Relaxed structures: GaAl4N5

Hydrostatic pressure was applied to GaAl4N5. The atoms and the lattice relaxed at each pressure.

GaAl4N5 (Immm), relaxed in SCAN+rVV10 (VASP):
{"group": "Immm", "cell": {"a": 2.874, "b": 4.064, "c": 14.385}, "sites": [["Al", "4j", 0, 0.5, 0.2013], ["Al", "4j", 0, 0.5, 0.3987], ["Ga", "2d", 0, 0.5, 0], ["N", "2a", 0, 0, 0], ["N", "4i", 0, 0, 0.1999], ["N", "4i", 0, 0, 0.3957]]}

GaAl4N5 (Immm), at 3 GPa, relaxed in r2SCAN (VASP):
{"group": "Immm", "cell": {"a": 2.87, "b": 4.06, "c": 14.366}, "sites": [["Al", "4j", 0, 0.5, 0.2013], ["Al", "4j", 0, 0.5, 0.3987], ["Ga", "2d", 0, 0.5, 0], ["N", "2a", 0, 0, 0], ["N", "4i", 0, 0, 0.1999], ["N", "4i", 0, 0, 0.3957]]}

GaAl4N5 (Immm), at 3 GPa, relaxed in PBEsol (VASP):
{"group": "Immm", "cell": {"a": 2.876, "b": 4.067, "c": 14.39}, "sites": [["Al", "4j", 0, 0.5, 0.2013], ["Al", "4j", 0, 0.5, 0.3988], ["Ga", "2d", 0, 0.5, 0], ["N", "2a", 0, 0, 0], ["N", "4i", 0, 0, 0.1999], ["N", "4i", 0, 0, 0.3959]]}

GaAl4N5 (Immm), at 3 GPa, relaxed in SCAN+rVV10 (VASP):
{"group": "Immm", "cell": {"a": 2.864, "b": 4.05, "c": 14.331}, "sites": [["Al", "4j", 0, 0.5, 0.2013], ["Al", "4j", 0, 0.5, 0.3987], ["Ga", "2d", 0, 0.5, 0], ["N", "2a", 0, 0, 0], ["N", "4i", 0, 0, 0.1999], ["N", "4i", 0, 0, 0.3957]]}

GaAl4N5 (Immm), at 6 GPa, relaxed in r2SCAN (VASP):
{"group": "Immm", "cell": {"a": 2.86, "b": 4.046, "c": 14.316}, "sites": [["Al", "4j", 0, 0.5, 0.2013], ["Al", "4j", 0, 0.5, 0.3987], ["Ga", "2d", 0, 0.5, 0], ["N", "2a", 0, 0, 0], ["N", "4i", 0, 0, 0.1999], ["N", "4i", 0, 0, 0.3957]]}

GaAl4N5 (Immm), at 6 GPa, relaxed in PBEsol (VASP):
{"group": "Immm", "cell": {"a": 2.866, "b": 4.052, "c": 14.338}, "sites": [["Al", "4j", 0, 0.5, 0.2013], ["Al", "4j", 0, 0.5, 0.3988], ["Ga", "2d", 0, 0.5, 0], ["N", "2a", 0, 0, 0], ["N", "4i", 0, 0, 0.1999], ["N", "4i", 0, 0, 0.3959]]}

GaAl4N5 (Immm), at 6 GPa, relaxed in SCAN+rVV10 (VASP):
{"group": "Immm", "cell": {"a": 2.854, "b": 4.036, "c": 14.281}, "sites": [["Al", "4j", 0, 0.5, 0.2013], ["Al", "4j", 0, 0.5, 0.3987], ["Ga", "2d", 0, 0.5, 0], ["N", "2a", 0, 0, 0], ["N", "4i", 0, 0, 0.1999], ["N", "4i", 0, 0, 0.3957]]}

GaAl4N5 (Immm), at 9 GPa, relaxed in r2SCAN (VASP):
{"group": "Immm", "cell": {"a": 2.851, "b": 4.033, "c": 14.269}, "sites": [["Al", "4j", 0, 0.5, 0.2013], ["Al", "4j", 0, 0.5, 0.3987], ["Ga", "2d", 0, 0.5, 0], ["N", "2a", 0, 0, 0], ["N", "4i", 0, 0, 0.1999], ["N", "4i", 0, 0, 0.3957]]}

GaAl4N5 (Immm), at 9 GPa, relaxed in PBEsol (VASP):
{"group": "Immm", "cell": {"a": 2.856, "b": 4.038, "c": 14.289}, "sites": [["Al", "4j", 0, 0.5, 0.2013], ["Al", "4j", 0, 0.5, 0.3988], ["Ga", "2d", 0, 0.5, 0], ["N", "2a", 0, 0, 0], ["N", "4i", 0, 0, 0.1999], ["N", "4i", 0, 0, 0.3959]]}

GaAl4N5 (Immm), at 9 GPa, relaxed in SCAN+rVV10 (VASP):
{"group": "Immm", "cell": {"a": 2.845, "b": 4.023, "c": 14.234}, "sites": [["Al", "4j", 0, 0.5, 0.2014], ["Al", "4j", 0, 0.5, 0.3987], ["Ga", "2d", 0, 0.5, 0], ["N", "2a", 0, 0, 0], ["N", "4i", 0, 0, 0.1999], ["N", "4i", 0, 0, 0.3957]]}
